Magnetic moments of Ti3Fe3C (Fd-3m)

The starting structure is that of Zr3Zn3C (Fd-3m), with Zn replaced by Fe, and Zr replaced by Ti.

Method
VASP relaxed the atoms and the lattice in PBE, with PBE PAW potentials (C, Ti_pv, Fe_pv), a 520 eV cutoff, Gaussian smearing of 0.1 eV and 4×4×4 k-points along the computed cell's own vectors. The spins are collinear and spin–orbit coupling is left out, so no moment has an orbital part. An atom's moment is the part within a sphere round it, so the atoms' moments needn't add up to the cell's. In a test, such moments on V to Ni lay typically 0.2 to 0.4 μB from measured ordered moments. In a test, a search of spin orders like the one below ended with antiparallel spins for three in four known antiferromagnets, and with parallel ones for seven in eight ferromagnets.

Computing times, on virtual CPUs of a shared Intel Xeon server
Method | k-points | Work | Runs | Total CPU time
PBE (VASP) | 4×4×4 | 1 cell of 28 atoms, relaxed | 5 | 8.8 h
A total includes any relaxation, mostly from another method's geometry, and further runs for band edges, spin states, other properties or references, whose cells and meshes can differ.

The PBE formation energy is against the pure elements, each relaxed by the same method, and has no fitted corrections. In a test on known compounds, such values lay typically 0.05 eV per atom from measured enthalpies, and over 0.18 in one case of ten. It doesn't show whether the crystal is stable against other compounds.

Results
Property | Method and value
Net spin moment of the 28-atom cell | PBE gives 13.56 μB
Formation energy | PBE gives −0.421 eV/atom
Volume | PBE gives 12.43 Å³ per atom

In PBE the state given has antiparallel spins that don't cancel, and no gap or one of under 0.1 eV. Its spins started with sizes of 3 μB on Fe. The crystal was first relaxed from a start with parallel spins, and two other patterns of signs were then tried at that geometry. The first state is the one given. The nearest other had no atom with a moment of 0.1 μB or more, with a net moment of 0.00 μB for this cell, and lay 91 meV per atom of Fe above it. An order that wasn't tried may lie lower. The relaxation kept the symmetry of the atoms and their starting spins. Any distortions of under 0.02 Å were then averaged out.

Structure
The crystal is cubic (Fd-3m). Its 28-atom cell in extended XYZ format, in Å:
28
Lattice="0 5.5833 5.5833 5.5833 0 5.5833 5.5833 5.5833 0" pbc="T T T"
C 4.188 4.188 6.979
C 4.188 6.979 4.188
C 6.979 4.188 4.188
C 6.979 6.979 6.979
Ti 8.375 8.375 10.548
Ti 8.375 6.202 8.375
Ti 6.202 8.375 8.375
Ti 8.375 8.375 6.202
Ti 8.375 10.548 8.375
Ti 10.548 8.375 8.375
Ti 5.583 5.583 3.41
Ti 5.583 7.756 5.583
Ti 7.756 5.583 5.583
Ti 5.583 5.583 7.756
Ti 5.583 3.41 5.583
Ti 3.41 5.583 5.583
Fe 1.902 1.902 3.681
Fe 1.902 3.681 1.902
Fe 3.681 1.902 1.902
Fe 3.681 3.681 3.681
Fe 6.473 6.473 10.277
Fe 6.473 10.277 6.473
Fe 10.277 6.473 6.473
Fe 10.277 10.277 10.277
Fe 4.188 4.188 1.396
Fe 4.188 1.396 4.188
Fe 1.396 4.188 4.188
Fe 1.396 1.396 1.396

Spin moments in μB, in the same order of atoms:
PBE: 0.03 0.03 0.03 0.03 −0.37 −0.37 −0.37 −0.37 −0.37 −0.37 −0.37 −0.37 −0.37 −0.37 −0.37 −0.37 1.61 1.61 1.61 1.61 1.61 1.61 1.61 1.61 1.63 1.63 1.63 1.63